Crystal record: Li4Au3Sb (I4/mmm)

Li4Au3Sb was modelled from Ca4Au3Sb (I4/mmm) by replacing Ca by Li.

Method
We optimised the atoms and lattice with plane-wave PBEsol, keeping the symmetry. For comparison we relaxed it with the hybrid HSE06 and the machine-learned potential PET-MAD-S 1.6.

Computing times, on virtual CPUs of a shared AMD EPYC server
Method | k-points | One run
PBEsol | 9×9×9 | 42 s on 1 CPU
r2SCAN | 9×9×9 | 44 s on 1 CPU
HSE06 | 7×7×7 | 1.9 min on 6 CPUs
HSE12s | 7×7×7 | 2 min on 6 CPUs
PET-MAD-S 1.6 | n/a | under 1 s on 1 CPU
One run is the wall time to compute the 8-atom cell from scratch, at fixed geometry with those k-points, plus any analysis of its bands, orbitals and charges, which differs between methods.

The cell's proportions changed by 23% as it relaxed. HSE06 tends to make a metal's bands too wide and its moments too large, so a GGA is often nearer to measurement. The density of states is a broadened average over interpolated bands, and can be 20% or more from the value at the Fermi level itself.

Properties
Formation energy (eV/atom): PBEsol gives −0.520, HSE06 gives −0.533, PET-MAD-S 1.6 gives −0.539
Volume per atom (Å³): PBEsol gives 15.61, HSE06 gives 16.05, PET-MAD-S 1.6 gives 16.28
Bulk modulus (GPa): PBEsol gives 60, PET-MAD-S 1.6 gives 54
Density of states at E_F (states/eV per atom): PBEsol gives 0.17, HSE06 gives 0.17
Shear modulus (GPa): PBEsol gives 29, PET-MAD-S 1.6 gives 25
Debye temperature from elasticity (K): PBEsol gives 229, PET-MAD-S 1.6 gives 215

It has no band gap in PBEsol. It has none in HSE06 or HSE12s either.

Stability
At 0 K, PBEsol finds no imaginary vibration at the zone centre, though HSE06 finds almost no stiffness against one strain.

Structure
The crystal is tetragonal (I4/mmm). Its primitive cell in extended XYZ format, in Å:
8
Lattice="0 -4.1744 0 -4.1744 0 0 2.0872 -2.0872 -7.1673" pbc="T T T"
Li -2.087 -4.174 -5.249
Li 0 -2.087 -1.918
Li 0 -2.087 -5.249
Li -2.087 -4.174 -1.918
Sb -2.087 -2.087 0
Au 0 0 0
Au -2.087 -2.087 -3.607
Au 0 -4.174 -3.56